Relaxed structures: Mg2RuCoSb2

One point defect at a time was put into Mg2RuCoSb2: Co vacancy; Mg-on-Co antisite; Ru-on-Sb antisite. The perfect cell has 24 atoms. Its lattice was held, and the atoms relaxed.

Mg2RuCoSb2 (C2/c), spin-polarized, relaxed in PBEsol:
{"group": "C2/c", "cell": {"a": 8.47, "b": 12.372, "c": 5.937, "beta": 134.5}, "sites": [["Co", "4e", 0, 0.25, 0.25], ["Mg", "8f", 0.25, 0.1084, 0.248], ["Ru", "4e", 0, 0.2501, 0.75], ["Sb", "8f", 0.25, 0.1263, 0.7389]]}

A neutral Co vacancy in Mg2RuCoSb2 (C2/c), 24-atom cell, spin-polarized, relaxed in PBEsol:
23
Lattice="2.9687 6.1859 3.0205 2.9687 -6.1859 3.0205 5.9373 0 -6.0411" pbc="T T T"
Co 5.935 0 -4.628
Sb 7.496 -4.614 -3.03
Mg 7.398 -1.707 -2.978
Sb 4.526 -1.446 -3.015
Sb 7.336 1.435 -3.003
Mg 7.374 4.365 -2.988
Ru 2.887 -0.001 -1.517
Ru 8.988 -0.001 -1.504
Mg 7.435 -4.425 0.035
Mg 4.477 -1.707 -0.043
Sb 7.349 -1.446 -0.005
Sb 4.539 1.435 -0.018
Mg 7.408 1.761 -0.035
Mg 4.5 4.365 -0.033
Ru 2.969 -0.054 1.51
Ru 8.906 0.052 1.51
Co 5.94 0 1.607
Sb 4.533 -1.559 3.037
Sb 7.348 1.571 3.03
Mg 4.404 1.766 2.983
Sb 4.373 4.626 3.004
Mg 4.502 -4.42 3.058
Co 5.937 0.004 4.531

A neutral Mg-on-Co antisite in Mg2RuCoSb2 (C2/c), 24-atom cell, spin-polarized, relaxed in PBEsol:
24
Lattice="2.9687 6.1859 3.0205 2.9687 -6.1859 3.0205 5.9373 0 -6.0411" pbc="T T T"
Co 5.951 0.004 -4.523
Mg 7.485 -1.853 -3.102
Sb 7.427 1.67 -3.131
Mg 7.422 4.496 -3.064
Ru 3.065 -0.001 -1.5
Mg 5.937 0.01 -1.51
Ru 8.81 -0.001 -1.521
Mg 7.361 -4.393 -0.091
Sb 7.429 4.551 -0.105
Sb 10.455 1.484 -0.032
Mg 4.452 4.496 0.043
Mg 4.39 -1.853 0.082
Sb 7.414 -1.635 0.105
Sb 4.448 1.67 0.111
Mg 7.483 1.793 0.091
Ru 2.969 0.005 1.51
Co 5.924 0.004 1.503
Ru 8.906 -0.005 1.51
Mg 4.457 -4.445 2.978
Sb 4.505 -1.511 3.039
Sb 4.401 4.675 3.002
Sb 7.357 1.484 3.052
Mg 4.449 1.741 3.064
Co 5.937 -0.014 4.531

A neutral Ru-on-Sb antisite in Mg2RuCoSb2 (C2/c), 24-atom cell, spin-polarized, relaxed in PBEsol:
24
Lattice="2.9687 6.1859 3.0205 2.9687 -6.1859 3.0205 5.9373 0 -6.0411" pbc="T T T"
Co 5.933 0.007 -4.566
Sb 7.489 -4.651 -3.03
Mg 7.427 -1.754 -3.023
Sb 4.504 -1.458 -3.018
Ru 7.364 1.219 -3.004
Mg 7.344 4.017 -3.018
Co 5.934 0.037 -1.46
Ru 8.94 -0.045 -1.504
Ru 2.964 0.078 -1.498
Mg 7.45 1.826 -0.197
Mg 7.608 -4.397 -0.007
Mg 4.428 -1.763 -0.005
Sb 7.347 -1.503 0.034
Sb 4.518 1.576 0.013
Mg 4.48 4.486 0.002
Ru 2.992 -0.005 1.517
Ru 8.905 0.034 1.489
Co 5.919 0.062 1.519
Sb 4.56 -1.534 3.014
Sb 7.359 1.56 3.006
Mg 4.273 1.839 3.033
Sb 4.377 4.708 2.985
Mg 4.459 -4.38 3.213
Co 5.921 0.041 4.505
